Relaxed structures: InGa2As2Sb

Shear strain was applied to InGa2As2Sb between [110] and [001]. The strain is the decrease of the right angle between them, in hundredths of a radian. Indices refer to the conventional cell of the ordered crystal (I-4m2). Only the atoms relaxed in the strained cells.

InGa2As2Sb (I-4m2), +1.2% shear strain between [110] and [001], relaxed in PBEsol (VASP):
{"group": "C2", "cell": {"a": 5.96, "b": 5.96, "c": 9.389, "beta": 107.82}, "sites": [["As", "4c", 0.1623, 0.7507, 0.8245], ["Ga", "4c", 0.1626, 0.9993, 0.3256], ["In", "2a", 0, 0.4986, 0], ["Sb", "2b", 0, 0.2514, 0.5]]}

InGa2As2Sb (I-4m2), +2.4% shear strain between [110] and [001], relaxed in PBEsol (VASP):
{"group": "C2", "cell": {"a": 5.96, "b": 5.96, "c": 9.355, "beta": 107.2}, "sites": [["As", "4c", 0.162, 0.7515, 0.8246], ["Ga", "4c", 0.1627, 0.9987, 0.3256], ["In", "2a", 0, 0.497, 0], ["Sb", "2b", 0, 0.2526, 0.5]]}

InGa2As2Sb (I-4m2), +3.6% shear strain between [110] and [001], relaxed in PBEsol (VASP):
{"group": "C2", "cell": {"a": 5.961, "b": 5.96, "c": 9.322, "beta": 106.57}, "sites": [["As", "4c", 0.1618, 0.7522, 0.8246], ["Ga", "4c", 0.1626, 0.9981, 0.3256], ["In", "2a", 0, 0.4954, 0], ["Sb", "2b", 0, 0.2539, 0.5]]}

InGa2As2Sb (I-4m2), +3.6% shear strain between [110] and [001], relaxed in r2SCAN (VASP):
{"group": "C2", "cell": {"a": 5.973, "b": 5.972, "c": 9.354, "beta": 106.54}, "sites": [["As", "4c", 0.1614, 0.7521, 0.8246], ["Ga", "4c", 0.1632, 0.9986, 0.3256], ["In", "2a", 0, 0.4952, 0], ["Sb", "2b", 0, 0.2535, 0.5]]}
